Relaxed structures: Sr2SbNbTe6

In Sr2SbNbTe6, every Sb atom was replaced by P, As or Bi. Each began in the structure of Sr2SbNbTe6, and the atoms and the lattice relaxed within its symmetry.

Sr2SbNbTe6 (P-3m1), unstable to distortion according to a learned potential, relaxed in PBEsol (GPAW):
{"group": "P-3m1", "cell": {"a": 7.38, "c": 7.163}, "sites": [["Nb", "1a", 0, 0, 0], ["Sb", "1b", 0, 0, 0.5], ["Sr", "2d", "1/3", "2/3", 0.8299], ["Te", "6i", 0.1765, 0.353, 0.2318]]}

Sr2AsNbTe6 (P-3m1), held on the lattice of Sr2SbNbTe6, relaxed in PBEsol (GPAW):
{"group": "P-3m1", "cell": {"a": 7.389, "c": 7.134}, "sites": [["As", "1b", 0, 0, 0.5], ["Nb", "1a", 0, 0, 0], ["Sr", "2d", "1/3", "2/3", 0.8319], ["Te", "6i", 0.1722, 0.3444, 0.2449]]}
